Relaxed structures: Mg2ZnO3

In Mg2ZnO3, a fraction x of the Zn atoms was replaced by Cd. Every composition used one cell of 12 atoms with 2 of these sites, and the atoms and the lattice relaxed.

Mg2ZnO3 (P2/m), relaxed in PBEsol (VASP):
{"group": "P2/m", "cell": {"a": 5.181, "b": 2.996, "c": 7.327, "beta": 90.04}, "sites": [["Mg", "1f", 0, 0.5, 0.5], ["Mg", "1g", 0.5, 0, 0.5], ["Mg", "2m", 0.1678, 0, 0.8351], ["O", "1b", 0, 0.5, 0], ["O", "1d", 0.5, 0, 0], ["O", "2m", 0.1628, 0, 0.3375], ["O", "2n", 0.3296, 0.5, 0.6647], ["Zn", "2n", 0.3335, 0.5, 0.1701]]}

Mg2ZnO3 (P2/m), relaxed in optPBE-vdW (VASP):
{"group": "P2/m", "cell": {"a": 5.24, "b": 3.029, "c": 7.413, "beta": 90.05}, "sites": [["Mg", "1f", 0, 0.5, 0.5], ["Mg", "1g", 0.5, 0, 0.5], ["Mg", "2m", 0.1676, 0, 0.8347], ["O", "1b", 0, 0.5, 0], ["O", "1d", 0.5, 0, 0], ["O", "2m", 0.1618, 0, 0.3388], ["O", "2n", 0.3287, 0.5, 0.6643], ["Zn", "2n", 0.3334, 0.5, 0.1704]]}

Mg2ZnO3 (P2/m), relaxed in HSE06 (VASP):
{"group": "P2/m", "cell": {"a": 5.178, "b": 2.993, "c": 7.325, "beta": 90.04}, "sites": [["Mg", "1f", 0, 0.5, 0.5], ["Mg", "1g", 0.5, 0, 0.5], ["Mg", "2m", 0.1674, 0, 0.8344], ["O", "1b", 0, 0.5, 0], ["O", "1d", 0.5, 0, 0], ["O", "2m", 0.1628, 0, 0.3377], ["O", "2n", 0.3296, 0.5, 0.6647], ["Zn", "2n", 0.3333, 0.5, 0.1697]]}

Mg4ZnCdO6 (Pm), relaxed in PBEsol (VASP):
{"group": "Pm", "cell": {"a": 5.302, "b": 3.048, "c": 7.501, "beta": 90.05}, "sites": [["Cd", "1b", 0.3343, 0.5, 0.8306], ["Mg", "1a", 0.1658, 0, 0.1706], ["Mg", "1a", 0.5006, 0, 0.4936], ["Mg", "1a", 0.8334, 0, 0.8343], ["Mg", "1b", 0.9974, 0.5, 0.495], ["O", "1a", 0.1502, 0, 0.6464], ["O", "1a", 0.5144, 0, 0.0182], ["O", "1a", 0.836, 0, 0.3368], ["O", "1b", 0.3278, 0.5, 0.3354], ["O", "1b", 0.6813, 0.5, 0.6583], ["O", "1b", 0.9897, 0.5, 0.0061], ["Zn", "1b", 0.6692, 0.5, 0.1747]]}

Mg4ZnCdO6 (Pm), relaxed in optPBE-vdW (VASP):
{"group": "Pm", "cell": {"a": 5.366, "b": 3.082, "c": 7.59, "beta": 90.08}, "sites": [["Cd", "1b", 0.3344, 0.5, 0.8301], ["Mg", "1a", 0.1655, 0, 0.1713], ["Mg", "1a", 0.5007, 0, 0.4932], ["Mg", "1a", 0.8338, 0, 0.8339], ["Mg", "1b", 0.9973, 0.5, 0.4954], ["O", "1a", 0.1496, 0, 0.6457], ["O", "1a", 0.5139, 0, 0.0179], ["O", "1a", 0.8368, 0, 0.338], ["O", "1b", 0.3265, 0.5, 0.3361], ["O", "1b", 0.682, 0.5, 0.6581], ["O", "1b", 0.9902, 0.5, 0.0058], ["Zn", "1b", 0.6694, 0.5, 0.1744]]}

Mg4ZnCdO6 (Pm), relaxed in HSE06 (VASP):
{"group": "Pm", "cell": {"a": 5.3, "b": 3.046, "c": 7.497, "beta": 90.05}, "sites": [["Cd", "1b", 0.3341, 0.5, 0.8307], ["Mg", "1a", 0.1653, 0, 0.1718], ["Mg", "1a", 0.5011, 0, 0.4933], ["Mg", "1a", 0.8337, 0, 0.8337], ["Mg", "1b", 0.9974, 0.5, 0.4955], ["O", "1a", 0.1508, 0, 0.6469], ["O", "1a", 0.5132, 0, 0.0171], ["O", "1a", 0.8362, 0, 0.3371], ["O", "1b", 0.3281, 0.5, 0.3355], ["O", "1b", 0.6811, 0.5, 0.6587], ["O", "1b", 0.99, 0.5, 0.0058], ["Zn", "1b", 0.6694, 0.5, 0.1738]]}

Mg2CdO3 (P2/m), relaxed in PBEsol (VASP):
{"group": "P2/m", "cell": {"a": 5.413, "b": 3.113, "c": 7.673, "beta": 90.12}, "sites": [["Cd", "2n", 0.3325, 0.5, 0.176], ["Mg", "1f", 0, 0.5, 0.5], ["Mg", "1g", 0.5, 0, 0.5], ["Mg", "2m", 0.1648, 0, 0.8293], ["O", "1b", 0, 0.5, 0], ["O", "1d", 0.5, 0, 0], ["O", "2m", 0.1509, 0, 0.352], ["O", "2n", 0.3175, 0.5, 0.6581]]}

Mg2CdO3 (P2/m), relaxed in HSE06 (VASP):
{"group": "P2/m", "cell": {"a": 5.412, "b": 3.112, "c": 7.668, "beta": 90.11}, "sites": [["Cd", "2n", 0.3323, 0.5, 0.1754], ["Mg", "1f", 0, 0.5, 0.5], ["Mg", "1g", 0.5, 0, 0.5], ["Mg", "2m", 0.1642, 0, 0.8282], ["O", "1b", 0, 0.5, 0], ["O", "1d", 0.5, 0, 0], ["O", "2m", 0.1515, 0, 0.3516], ["O", "2n", 0.3179, 0.5, 0.6583]]}
